Relaxed structures: La6SbTe3S2

Films of La6SbTe3S2 with (010) faces were cut to different thicknesses. Each has the bulk's composition, and bare surfaces. Indices refer to the conventional cell of the ordered crystal (C2/m). On the hexagonal axes of the simpler crystal in which S and Sb aren't told apart, (010) is of the type {11-20}. The in-plane lattice was held at the bulk's, and all atoms relaxed.

La6SbTe3S2 (C2/m), relaxed in PBEsol:
{"group": "C2/m", "cell": {"a": 7.535, "b": 13.041, "c": 7.737, "beta": 109.01}, "sites": [["La", "4i", 0.2211, 0.5, 0.2182], ["La", "8j", 0.2495, 0.3248, 0.7755], ["S", "4g", 0, 0.3318, 0], ["Sb", "2a", 0, 0, 0], ["Te", "2d", 0, 0.5, 0.5], ["Te", "4h", 0, 0.1592, 0.5]]}

The (010) surface of La6SbTe3S2 (C2/m), 6.5 Å film, relaxed in r2SCAN:
12
Lattice="7.8507 -0.0059 0 -2.4953 7.2453 0 0 0 17.5697" pbc="T T F"
Te 2.678 3.62 6.364
La 5.443 1.676 6.703
La -0.088 5.563 6.703
S 0 0 6.761
Te 3.925 -0.003 8.785
La 1.29 1.749 8.785
Sb -1.248 3.623 8.785
La 4.065 5.49 8.785
S 0 0 10.809
La 5.443 1.676 10.866
La -0.088 5.563 10.866
Te 2.678 3.62 11.205

The (010) surface of La6SbTe3S2 (C2/m), 6.5 Å film, relaxed in PBEsol:
12
Lattice="7.7366 0 0 -2.4538 7.1242 0 0 0 17.5697" pbc="T T F"
Te 2.641 3.562 6.399
La 5.359 1.648 6.717
La -0.076 5.476 6.717
S 0 0 6.783
Te 3.868 0 8.785
La 1.276 1.719 8.785
Sb -1.227 3.562 8.785
La 4.007 5.406 8.785
S 0 0 10.787
La 5.359 1.648 10.852
La -0.076 5.476 10.852
Te 2.641 3.562 11.171

The (010) surface of La6SbTe3S2 (C2/m), 13.0 Å film, relaxed in r2SCAN:
24
Lattice="7.8507 -0.0059 0 -2.4953 7.2453 0 0 0 24.0903" pbc="T T F"
Te 2.678 3.62 6.341
S 0 0 6.639
La 5.37 1.638 6.662
La -0.015 5.601 6.662
La 1.222 1.687 8.67
Sb -1.248 3.623 8.665
La 4.133 5.552 8.67
Te 3.925 -0.003 8.865
S 0 0 10.919
Te 2.678 3.62 10.878
La 5.485 1.824 11.021
La -0.129 5.416 11.021
La 1.118 1.793 13.07
La 4.237 5.446 13.07
Te 3.925 -0.003 13.212
S -1.248 3.623 13.171
Te 2.678 3.62 15.225
Sb 0 0 15.425
La 5.381 1.929 15.421
La -0.026 5.31 15.421
La 1.233 1.979 17.428
La 4.122 5.261 17.428
S -1.248 3.623 17.451
Te 3.925 -0.003 17.75

The (010) surface of La6SbTe3S2 (C2/m), 13.0 Å film, relaxed in PBEsol:
24
Lattice="7.7366 0 0 -2.4538 7.1242 0 0 0 24.0903" pbc="T T F"
Te 2.641 3.562 6.446
S 0 0 6.708
La 5.296 1.609 6.742
La -0.013 5.515 6.742
La 1.206 1.647 8.742
Sb -1.227 3.562 8.724
La 4.077 5.477 8.742
Te 3.868 0 8.927
S 0 0 10.935
Te 2.641 3.562 10.885
La 5.4 1.796 11.059
La -0.118 5.329 11.059
La 1.109 1.767 13.031
La 4.174 5.358 13.031
Te 3.868 0 13.205
S -1.227 3.562 13.155
Te 2.641 3.562 15.163
La 5.304 1.915 15.348
La -0.021 5.209 15.348
Sb 0 0 15.366
La 1.213 1.953 17.348
La 4.069 5.171 17.348
S -1.227 3.562 17.382
Te 3.868 0 17.644

The (010) surface of La6SbTe3S2 (C2/m), 19.6 Å film, relaxed in r2SCAN:
36
Lattice="7.8507 -0.0059 0 -2.4953 7.2453 0 0 0 30.6108" pbc="T T F"
Te 2.678 3.62 6.301
S 0 0 6.578
La 5.369 1.631 6.613
La -0.014 5.608 6.613
La 1.213 1.677 8.62
Sb -1.248 3.623 8.601
La 4.142 5.562 8.62
Te 3.925 -0.003 8.811
Te 2.678 3.62 10.825
S 0 0 10.878
La 5.49 1.82 10.966
La -0.135 5.419 10.966
La 1.129 1.806 13.01
La 4.226 5.434 13.01
S -1.248 3.623 13.083
Te 3.925 -0.003 13.169
Sb 0 0 15.305
La 5.439 1.996 15.305
Te 2.678 3.62 15.305
La -0.084 5.243 15.305
Te 3.925 -0.003 17.442
S -1.248 3.623 17.528
La 1.129 1.806 17.601
La 4.226 5.434 17.601
La 5.49 1.82 19.645
La -0.135 5.419 19.645
S 0 0 19.732
Te 2.678 3.62 19.786
Te 3.925 -0.003 21.8
La 1.213 1.677 21.991
Sb -1.248 3.623 22.01
La 4.142 5.562 21.991
S 0 0 24.033
La 5.369 1.631 23.998
La -0.014 5.608 23.998
Te 2.678 3.62 24.31

The (010) surface of La6SbTe3S2 (C2/m), 19.6 Å film, relaxed in PBEsol:
36
Lattice="7.7366 0 0 -2.4538 7.1242 0 0 0 30.6108" pbc="T T F"
Te 2.641 3.562 6.459
S 0 0 6.702
La 5.294 1.603 6.748
La -0.012 5.521 6.748
La 1.199 1.637 8.746
Sb -1.227 3.562 8.717
La 4.084 5.488 8.746
Te 3.868 0 8.927
Te 2.641 3.562 10.883
S 0 0 10.953
La 5.404 1.788 11.059
La -0.121 5.336 11.059
La 1.124 1.782 13.03
La 4.159 5.342 13.03
S -1.227 3.562 13.123
Te 3.868 0 13.223
Sb 0 0 15.305
La 5.355 1.976 15.305
Te 2.641 3.562 15.305
La -0.072 5.149 15.305
Te 3.868 0 17.388
S -1.227 3.562 17.488
La 1.124 1.782 17.581
La 4.159 5.342 17.581
La 5.404 1.788 19.552
La -0.121 5.336 19.552
S 0 0 19.658
Te 2.641 3.562 19.727
Te 3.868 0 21.684
La 1.199 1.637 21.865
Sb -1.227 3.562 21.893
La 4.084 5.488 21.865
S 0 0 23.909
La 5.294 1.603 23.862
La -0.012 5.521 23.862
Te 2.641 3.562 24.152
